Relaxed structures: TiMnO4

Biaxial strain was applied to TiMnO4 in the (001) plane. Positive strain is tensile. Indices refer to the conventional cell of the ordered crystal (P21/c). On the tetragonal axes of the simpler crystal in which Ti and Mn aren't told apart, (001) is of the type {101}. The atoms and the rest of the lattice relaxed, so that the only stress is the imposed one.

TiMnO4 (P21/c), spin-polarized, relaxed in PBEsol (Quantum ESPRESSO):
{"group": "P2_1/c", "cell": {"a": 5.338, "b": 4.51, "c": 5.314, "beta": 114.3}, "sites": [["Mn", "2a", 0, 0, 0], ["O", "4e", 0.1442, 0.1997, 0.344], ["O", "4e", 0.3424, 0.6847, 0.6427], ["Ti", "2d", 0.5, 0, 0.5]]}

TiMnO4 (P21/c), -2% biaxial strain in the (001) plane, spin-polarized, relaxed in r2SCAN (VASP):
{"group": "P2_1/c", "cell": {"a": 5.255, "b": 4.419, "c": 5.39, "beta": 113.17}, "sites": [["Mn", "2a", 0, 0, 0], ["O", "4e", 0.1442, 0.2034, 0.339], ["O", "4e", 0.3437, 0.6867, 0.647], ["Ti", "2d", 0.5, 0, 0.5]]}

TiMnO4 (P21/c), -2% biaxial strain in the (001) plane, spin-polarized, relaxed in PBEsol (Quantum ESPRESSO):
{"group": "P2_1/c", "cell": {"a": 5.231, "b": 4.42, "c": 5.361, "beta": 113.39}, "sites": [["Mn", "2a", 0, 0, 0], ["O", "4e", 0.1421, 0.2015, 0.3397], ["O", "4e", 0.3447, 0.685, 0.6454], ["Ti", "2d", 0.5, 0, 0.5]]}

TiMnO4 (P21/c), -1% biaxial strain in the (001) plane, spin-polarized, relaxed in r2SCAN (VASP):
{"group": "P2_1/c", "cell": {"a": 5.309, "b": 4.464, "c": 5.366, "beta": 113.6}, "sites": [["Mn", "2a", 0, 0, 0], ["O", "4e", 0.1451, 0.2022, 0.3412], ["O", "4e", 0.3429, 0.6861, 0.6456], ["Ti", "2d", 0.5, 0, 0.5]]}

TiMnO4 (P21/c), -1% biaxial strain in the (001) plane, spin-polarized, relaxed in PBEsol (Quantum ESPRESSO):
{"group": "P2_1/c", "cell": {"a": 5.285, "b": 4.465, "c": 5.336, "beta": 113.85}, "sites": [["Mn", "2a", 0, 0, 0], ["O", "4e", 0.1431, 0.2007, 0.3419], ["O", "4e", 0.3436, 0.6849, 0.6441], ["Ti", "2d", 0.5, 0, 0.5]]}

TiMnO4 (P21/c), +1% biaxial strain in the (001) plane, spin-polarized, relaxed in r2SCAN (VASP):
{"group": "P2_1/c", "cell": {"a": 5.416, "b": 4.554, "c": 5.325, "beta": 114.45}, "sites": [["Mn", "2a", 0, 0, 0], ["O", "4e", 0.1469, 0.1999, 0.3452], ["O", "4e", 0.3411, 0.6849, 0.6431], ["Ti", "2d", 0.5, 0, 0.5]]}

TiMnO4 (P21/c), +1% biaxial strain in the (001) plane, spin-polarized, relaxed in PBEsol (Quantum ESPRESSO):
{"group": "P2_1/c", "cell": {"a": 5.391, "b": 4.555, "c": 5.294, "beta": 114.75}, "sites": [["Mn", "2a", 0, 0, 0], ["O", "4e", 0.1455, 0.1989, 0.346], ["O", "4e", 0.3412, 0.6845, 0.6415], ["Ti", "2d", 0.5, 0, 0.5]]}

TiMnO4 (P21/c), +2% biaxial strain in the (001) plane, spin-polarized, relaxed in r2SCAN (VASP):
{"group": "P2_1/c", "cell": {"a": 5.47, "b": 4.599, "c": 5.306, "beta": 114.86}, "sites": [["Mn", "2a", 0, 0, 0], ["O", "4e", 0.148, 0.1987, 0.3472], ["O", "4e", 0.34, 0.6842, 0.642], ["Ti", "2d", 0.5, 0, 0.5]]}

TiMnO4 (P21/c), +2% biaxial strain in the (001) plane, spin-polarized, relaxed in PBEsol (Quantum ESPRESSO):
{"group": "P2_1/c", "cell": {"a": 5.445, "b": 4.6, "c": 5.276, "beta": 115.2}, "sites": [["Mn", "2a", 0, 0, 0], ["O", "4e", 0.1467, 0.1979, 0.348], ["O", "4e", 0.34, 0.684, 0.6403], ["Ti", "2d", 0.5, 0, 0.5]]}

TiMnO4 (P21/c), +2% biaxial strain in the (001) plane, other dimensions held, spin-polarized, relaxed in r2SCAN (VASP):
{"group": "P2_1/c", "cell": {"a": 5.47, "b": 4.599, "c": 5.363, "beta": 114.45}, "sites": [["Mn", "2a", 0, 0, 0], ["O", "4e", 0.1479, 0.1989, 0.3455], ["O", "4e", 0.3406, 0.6841, 0.6442], ["Ti", "2d", 0.5, 0, 0.5]]}

TiMnO4 (P21/c), +2% biaxial strain in the (001) plane, other dimensions held, spin-polarized, relaxed in PBEsol (Quantum ESPRESSO):
{"group": "P2_1/c", "cell": {"a": 5.445, "b": 4.6, "c": 5.333, "beta": 114.73}, "sites": [["Mn", "2a", 0, 0, 0], ["O", "4e", 0.1465, 0.1979, 0.3461], ["O", "4e", 0.3407, 0.6836, 0.6427], ["Ti", "2d", 0.5, 0, 0.5]]}
